Relaxed structures: ZrTe2

In strained ZrTe2, one Te atom in 18 was replaced by Br, I or Bi. All runs used one cell of 27 atoms, in which the atoms and the lattice normal to the strained plane relaxed.

Br substituting for Te in ZrTe2 (P-3m1), under -0.75% of biaxial strain in the (0001) plane, 1 in 18, relaxed in PBE+D3(BJ) (VASP):
{"group": "R3m", "cell": {"a": 11.539, "c": 19.744}, "sites": [["Br", "3a", 0, 0, 0.9707], ["Te", "3a", 0, 0, 0.317], ["Te", "3a", 0, 0, 0.649], ["Te", "9b", 0.2205, 0.1102, 0.1293], ["Te", "9b", 0.2217, 0.1109, 0.796], ["Te", "9b", 0.222, 0.444, 0.1299], ["Te", "18c", 0.0008, 0.332, 0.9827], ["Zr", "9b", 0.1061, 0.553, 0.5542], ["Zr", "9b", 0.1104, 0.5552, 0.2228], ["Zr", "9b", 0.111, 0.5555, 0.8903]]}

I substituting for Te in ZrTe2 (P-3m1), under -0.75% of biaxial strain in the (0001) plane, 1 in 18, relaxed in PBE+D3(BJ) (VASP):
{"group": "R3m", "cell": {"a": 11.539, "c": 19.822}, "sites": [["I", "3a", 0, 0, 0.9813], ["Te", "3a", 0, 0, 0.3157], ["Te", "3a", 0, 0, 0.6484], ["Te", "9b", 0.2211, 0.1105, 0.7966], ["Te", "9b", 0.2215, 0.1107, 0.1291], ["Te", "9b", 0.2221, 0.4443, 0.1294], ["Te", "18c", 0, 0.3331, 0.3153], ["Zr", "9b", 0.1048, 0.5524, 0.5543], ["Zr", "9b", 0.1109, 0.5555, 0.2222], ["Zr", "9b", 0.1111, 0.2221, 0.2227]]}

Bi substituting for Te in ZrTe2 (P-3m1), under -0.75% of biaxial strain in the (0001) plane, 1 in 18, relaxed in PBE+D3(BJ) (VASP):
{"group": "R3m", "cell": {"a": 11.539, "c": 19.725}, "sites": [["Bi", "3a", 0, 0, 0.9895], ["Te", "3a", 0, 0, 0.3159], ["Te", "3a", 0, 0, 0.6483], ["Te", "9b", 0.2205, 0.1103, 0.1289], ["Te", "9b", 0.2219, 0.4438, 0.129], ["Te", "9b", 0.2222, 0.1111, 0.7949], ["Te", "18c", 0.0017, 0.3347, 0.6487], ["Zr", "9b", 0.1094, 0.5547, 0.5537], ["Zr", "9b", 0.1108, 0.5554, 0.8898], ["Zr", "9b", 0.111, 0.5555, 0.2217]]}
